Relaxed structures: SnSi4C5

Biaxial strain was applied to SnSi4C5 in the (100) plane. Positive strain is tensile. Indices refer to the conventional cell of the ordered crystal (I-4m2). The atoms and the rest of the lattice relaxed, so that the only stress is the imposed one.

SnSi4C5 (I-4m2), -3% biaxial strain in the (100) plane, relaxed in PBEsol (VASP):
{"group": "Imm2", "cell": {"a": 3.075, "b": 3.211, "c": 21.871}, "sites": [["C", "2b", 0, 0.5, 0.0005], ["C", "2b", 0, 0.5, 0.188], ["C", "2b", 0, 0.5, 0.4061], ["C", "2b", 0, 0.5, 0.595], ["C", "2b", 0, 0.5, 0.8133], ["Si", "2a", 0, 0, 0.0467], ["Si", "2a", 0, 0, 0.4523], ["Si", "2a", 0, 0, 0.6412], ["Si", "2a", 0, 0, 0.8578], ["Sn", "2a", 0, 0, 0.2492]]}

SnSi4C5 (I-4m2), -1.5% biaxial strain in the (100) plane, relaxed in PBEsol (VASP):
{"group": "Imm2", "cell": {"a": 3.123, "b": 3.189, "c": 22.21}, "sites": [["C", "2b", 0, 0.5, 0.0002], ["C", "2b", 0, 0.5, 0.1878], ["C", "2b", 0, 0.5, 0.4057], ["C", "2b", 0, 0.5, 0.5948], ["C", "2b", 0, 0.5, 0.8128], ["Si", "2a", 0, 0, 0.0471], ["Si", "2a", 0, 0, 0.4525], ["Si", "2a", 0, 0, 0.6417], ["Si", "2a", 0, 0, 0.8579], ["Sn", "2a", 0, 0, 0.2496]]}

SnSi4C5 (I-4m2), +1.5% biaxial strain in the (100) plane, relaxed in PBEsol (VASP):
{"group": "Imm2", "cell": {"a": 3.155, "b": 3.218, "c": 22.886}, "sites": [["C", "2a", 0, 0, 0.0002], ["C", "2a", 0, 0, 0.188], ["C", "2a", 0, 0, 0.4054], ["C", "2a", 0, 0, 0.5949], ["C", "2a", 0, 0, 0.8124], ["Si", "2b", 0, 0.5, 0.0472], ["Si", "2b", 0, 0.5, 0.4525], ["Si", "2b", 0, 0.5, 0.642], ["Si", "2b", 0, 0.5, 0.8576], ["Sn", "2b", 0, 0.5, 0.2497]]}

SnSi4C5 (I-4m2), +3% biaxial strain in the (100) plane, relaxed in PBEsol (VASP):
{"group": "Imm2", "cell": {"a": 3.142, "b": 3.265, "c": 23.224}, "sites": [["C", "2b", 0, 0.5, 0.0003], ["C", "2b", 0, 0.5, 0.1883], ["C", "2b", 0, 0.5, 0.4055], ["C", "2b", 0, 0.5, 0.5951], ["C", "2b", 0, 0.5, 0.8125], ["Si", "2a", 0, 0, 0.0471], ["Si", "2a", 0, 0, 0.4524], ["Si", "2a", 0, 0, 0.6421], ["Si", "2a", 0, 0, 0.8574], ["Sn", "2a", 0, 0, 0.2494]]}

SnSi4C5 (I-4m2), +3% biaxial strain in the (100) plane, other dimensions held, relaxed in PBEsol (VASP):
{"group": "Imm2", "cell": {"a": 3.17, "b": 3.265, "c": 23.224}, "sites": [["C", "2a", 0, 0, 0.0002], ["C", "2a", 0, 0, 0.1882], ["C", "2a", 0, 0, 0.4054], ["C", "2a", 0, 0, 0.595], ["C", "2a", 0, 0, 0.8124], ["Si", "2b", 0, 0.5, 0.0472], ["Si", "2b", 0, 0.5, 0.4524], ["Si", "2b", 0, 0.5, 0.6421], ["Si", "2b", 0, 0.5, 0.8575], ["Sn", "2b", 0, 0.5, 0.2496]]}
